Computed properties of Mg2ZnHgTe4 (Aem2)

This crystal was derived from MgHgTe2 (Pmn21) by replacing 50% of the Hg by Zn in an ordered pattern, then rearranging the Mg and Hg atoms into a pattern of space group Aem2.

We optimised the atoms and lattice with plane-wave HSE06 in VASP, keeping the symmetry. For comparison we relaxed it with r2SCAN (VASP).

Computing times, on virtual CPUs of a shared AMD EPYC server
Method | k-points | One run
HSE06 (VASP) | 2×2×2 | 5.9 min on 12 CPUs
r2SCAN (VASP) | 3×3×3 | 4.8 min on 6 CPUs
revM11 (VASP) | 2×2×2 | 9.3 min on 12 CPUs
One run is the wall time to compute the 16-atom cell from scratch, at fixed geometry with those k-points, plus any analysis of its bands, orbitals and charges, which differs between methods. Semilocal runs correct the energies, forces and stresses of HSE06 (VASP) for a coarse k-mesh, and a single run's time leaves them out.

Spin-orbit coupling is left out of the properties listed below, though the crystal holds Hg and Te. The HSE06 k-mesh is coarse, which can put its gap about 0.05 eV off.

The crystal is orthorhombic (Aem2). Its primitive cell in extended XYZ format, in Å:
16
Lattice="-0.0025 -4.5134 6.4272 -0.0025 4.5134 6.4272 -9.0568 0 -0.0036" pbc="T T T"
Mg -7.948 0 12.842
Mg -7.945 0 6.415
Mg -1.213 -2.257 3.218
Mg -5.619 2.257 3.216
Hg -1.22 2.257 3.22
Hg -5.612 -2.257 3.218
Te -5.609 -0.032 7.967
Te -5.607 0.032 1.54
Te -3.387 -2.257 4.97
Te -3.446 2.257 4.97
Te -1.226 0.032 7.969
Te -1.223 -0.032 1.542
Te -7.981 -2.257 4.796
Te -7.908 2.257 4.796
Zn -3.417 0 6.447
Zn -3.415 0 0.019

Property | Method and value
Band gap (eV) | HSE06 gives 2.03, r2SCAN gives 1.67
Formation energy (eV/atom) | HSE06 gives −0.728, r2SCAN gives −0.704
Volume per atom (Å³) | HSE06 gives 32.84, r2SCAN gives 32.78

In HSE06 the gap is direct in this ordered cell; the valence edge is mainly Te p; the conduction edge is mainly Te s and Hg s. revM11 typically makes a semiconductor's gap 4.3 eV too wide. The hybrid revM11 in the program VASP disagrees on the band gap, giving 6.17 eV. PBEsol in the program VASP disagrees on the band gap, giving 1.16 eV.

At 0 K, the machine-learned potential PET-MAD-S 1.6 finds no imaginary vibration in a supercell of 64 atoms.